Crystal record: InBGaAl2N5 (R3m)

InBGaAl2N5 was derived from In2GaAl2P5 (R3m; itself made from AlP by substitution) by replacing 50% of the In by B in an ordered pattern, then replacing P by N.

We optimised the atoms and lattice with plane-wave PBEsol, keeping the symmetry. We then ran the hybrid HSEsol on the result. For comparison we relaxed it with the machine-learned potential PET-OMAD-S.

Computing times, on virtual CPUs of a shared Intel Xeon (Granite Rapids) server
Method | k-points | One run
PBEsol | 9×9×9 | 90 s on 1 CPU
r2SCAN | 9×9×9 | 66 s on 1 CPU
HSEsol | 5×5×5 | 4.1 min on 1 CPU
PET-OMAD-S | n/a | under 1 s on 1 CPU
One run is the wall time to compute the 10-atom cell from scratch, at fixed geometry with those k-points, plus any analysis of its bands, orbitals and charges, which differs between methods.

A machine-learned potential finds that this structure, once disturbed, distorts and gains at least 96 meV per atom.

data_InBGaAl2N5
_symmetry_space_group_name_H-M 'R3m'
_symmetry_Int_Tables_number 160
_cell_length_a 3.102
_cell_length_b 3.102
_cell_length_c 38.501
_cell_angle_alpha 90
_cell_angle_beta 90
_cell_angle_gamma 120
loop_
_atom_site_label
_atom_site_fract_x
_atom_site_fract_y
_atom_site_fract_z
Al1 0 0 0.0061
Al2 0 0 0.4052
N1 0 0 0.3566
N2 0 0 0.7553
N3 0 0 0.1411
N4 0 0 0.5431
N5 0 0 0.9583
Ga1 0 0 0.1914
B1 0 0 0.7943
In1 0 0 0.5984

Property | Method and value
Band gap (eV) | PBEsol gives 1.09, HSEsol gives 2.21
Formation energy (eV/atom) | PBEsol gives −0.648, PET-OMAD-S gives −0.682
Volume per atom (Å³) | PBEsol gives 10.69, PET-OMAD-S gives 10.69
Harmonic-mean electron mass (m_e) | PBEsol gives 0.278
Harmonic-mean hole mass (m_e) | PBEsol gives 0.65

In PBEsol the gap is direct; the valence edge is mainly N p.

At 0 K, PBEsol finds no imaginary vibration at the zone centre, though PET-OMAD-S finds it unstable against strain.